Relaxed structures: Ti6TaVC4

In Ti6TaVC4, one Ti atom in 12 (site 4 of 4) was replaced by Hf or W. All runs used one cell of 24 atoms, in which the atoms and the lattice relaxed.

Hf substituting for Ti (site 4 of 4) in Ti6TaVC4 (Cm), 1 in 12, relaxed in PBE:
24
Lattice="0 -6.0894 0 -5.2846 3.0447 0.0133 1.7865 -3.0447 -9.9533" pbc="T T T"
Ti 0.018 -6.089 -9.423
Ti -2.652 -4.619 -9.332
Hf -0.001 -3.045 -9.326
Ti -2.652 -1.47 -9.332
C -3.452 0 -8.041
Ti 0.925 -7.664 -6.799
V -1.902 -6.089 -6.764
Ti 0.925 -4.515 -6.799
Ta -1.748 -3.045 -6.79
C -2.608 -4.597 -5.58
C 0.025 -3.045 -5.573
C -2.608 -1.492 -5.58
Ti -0.869 -4.524 -4.361
Ti -3.406 -3.045 -4.365
Ti -0.869 -1.565 -4.361
Ti -3.514 0 -4.404
C -1.715 -3.045 -3.106
Ta 0.018 -6.089 -1.86
Ti -2.62 -4.505 -1.863
Ti -2.62 -1.584 -1.863
V -0.149 -3.045 -1.837
C -0.85 -4.522 -0.664
C -0.85 -1.567 -0.664
C -3.521 -3.045 -0.609

W substituting for Ti (site 4 of 4) in Ti6TaVC4 (Cm), 1 in 12, relaxed in PBE:
24
Lattice="0 -6.0206 0 -5.2546 3.0103 -0.017 1.7198 -3.0103 -9.8505" pbc="T T T"
Ti -0.057 -6.021 -9.265
Ti -2.623 -4.524 -9.268
Ti -2.623 -1.496 -9.268
W 0.079 -3.01 -9.246
C -3.492 0 -8.02
Ti 0.853 -7.548 -6.757
Ti 0.853 -4.493 -6.757
Ta -1.741 -3.01 -6.797
V -1.948 -6.021 -6.743
C -2.643 -4.541 -5.562
C -2.643 -1.479 -5.562
C -0.019 -3.01 -5.526
Ti -3.557 0 -4.372
Ti -0.913 -4.491 -4.33
Ti -3.433 -3.01 -4.344
Ti -0.913 -1.529 -4.33
C -1.745 -3.01 -3.075
Ta 0.03 -6.021 -1.863
Ti -2.622 -4.498 -1.832
V -0.183 -3.01 -1.799
Ti -2.622 -1.523 -1.832
C -0.854 -4.495 -0.612
C -3.493 -3.01 -0.619
C -0.854 -1.526 -0.612
